Monoclinic Ba2GeS3 from first principles

Ba2GeS3 was modelled from Sr2SnS3 (C2/c) by replacing Sn by Ge, then replacing Sr by Ba.

r2SCAN: meta-GGA DFT (VASP), gave the structure
HSE06: hybrid DFT (our DFT code), at the r2SCAN geometry
PBEsol: plane-wave DFT (VASP), relaxed for itself

Computing times, on virtual CPUs of a shared AMD EPYC server
Method | k-points | One run
r2SCAN (VASP) | 5×5×3 | not given
PBEsol (VASP) | 5×5×3 | not given
rSCAN (VASP) | 5×5×3 | not given
HSE06 (our DFT code) | 3×3×2 | 81 s on 1 CPU
HSE03 (our DFT code) | 3×3×2 | 83 s on 1 CPU
One run is the wall time to compute the 12-atom cell from scratch, at fixed geometry with those k-points, plus any analysis of its bands, orbitals and charges, which differs between methods.

A machine-learned potential finds that this structure, once disturbed, distorts and gains at least 46 meV per atom. The formation energy's elemental references include the S8 molecule. Optical values are for the mean permittivity over polarisations, from direct transitions, broadened by 0.1 eV or more, and lack excitons, local fields and phonons. They have a k-mesh of their own (8×8×4), which can leave them a few per cent off. For HSE06 they come from the transitions of r2SCAN, all moved by the difference between the direct gaps, which can jump by a few tenths of an eV where that gap changes its k-point or its bands. The onset of absorption is not the band gap. In tests on known crystals, it was typically 23% too low in PBEsol and 8% too low in r2SCAN, but 9% too high with the hybrid HSE06. In tests on transparent crystals, the index at 589 nm was typically 11% too high in PBEsol and 6% too high in r2SCAN, and 3 or 4% off with the hybrid HSE06.

The crystal is monoclinic, C2/c (No. 15), with a = 13.628 Å, b = 6.317 Å, c = 8.716 Å, β = 108.6°. Its sites are S 4e (0, 0.102, 1/4), 8f (0.1544, 0.498, 0.077); Ba 8f (0.1689, 0.002, 0.585); Ge 4e (0, 0.470, 1/4).

Band gap (eV): r2SCAN gives 2.42, HSE06 gives 2.88, PBEsol gives 1.86
Formation energy (eV/atom): r2SCAN gives −1.624, PBEsol gives −1.462
Volume per atom (Å³): r2SCAN gives 29.63, PBEsol gives 28.29
Onset of strong absorption (10 per μm), in eV: r2SCAN gives 3.04, HSE06 gives 3.51, PBEsol gives 2.60
Reflectance at 589 nm (%): r2SCAN gives 22.0, HSE06 gives 19.6, PBEsol gives 27.1
Refractive index at 589 nm: r2SCAN gives 2.77, HSE06 gives 2.59, PBEsol gives 3.17

In r2SCAN the gap is indirect; the valence edge is mainly S p; the conduction edge is mainly Ba d. Local-orbital BLYP in the program SIESTA disagrees on the volume per atom, giving 31.97 Å³.

At 0 K, PBEsol finds it unstable, with imaginary vibration at the zone centre (down to 92i cm⁻¹).